Tetragonal Li3AgBe4P4 from first principles

Li3AgBe4P4 was derived from LiBeP (P4/nmm) by replacing 25% of the Li by Ag in an ordered pattern.

Method
Structure relaxed by PBE in the program GPAW. Also run on that structure: optB88-vdW (VASP). Relaxed separately: the machine-learned potential PET-OMat-S.

Computing times, on virtual CPUs of a shared server
Method | k-points | One run
PBE (GPAW) | 6×6×6 | 4.5 min on 2 CPUs
optB88-vdW (VASP) | 6×6×6 | not given
PET-OMat-S | n/a | under 1 s on 1 CPU
One run is the wall time to compute the 12-atom cell from scratch, at fixed geometry with those k-points, plus any analysis of its bands, orbitals and charges, which differs between methods.

The formation energy's elemental references include orthorhombic P.

Structure
data_Li3AgBe4P4
_symmetry_space_group_name_H-M 'I4mm'
_symmetry_Int_Tables_number 107
_cell_length_a 5.136
_cell_length_b 5.136
_cell_length_c 12.305
_cell_angle_alpha 90
_cell_angle_beta 90
_cell_angle_gamma 90
loop_
_atom_site_label
_atom_site_fract_x
_atom_site_fract_y
_atom_site_fract_z
Ag1 0 0 0.9471
Li1 0 0 0.4238
Li2 0 0.5 0.0698
Be1 0.2537 0.2537 0.2485
P1 0 0 0.1473
P2 0 0 0.639
P3 0 0.5 0.3546

Properties
Band gap (eV): PBE gives 0.87, optB88-vdW gives 0.98
Formation energy (eV/atom): PBE gives −0.466, PET-OMat-S gives −0.470
Volume per atom (Å³): PBE gives 13.52, PET-OMat-S gives 13.43
Bulk modulus (GPa): PET-OMat-S gives 71
Harmonic-mean electron mass (m_e): PBE gives 0.504

In PBE the gap is indirect; the valence edge is mainly P p.

Stability
At 0 K, PET-OMat-S finds no imaginary vibration in a supercell of 48 atoms. Its PBE energy of mixing from LiBeP and AgBeP in the P4/nmm structure is −6 meV/atom.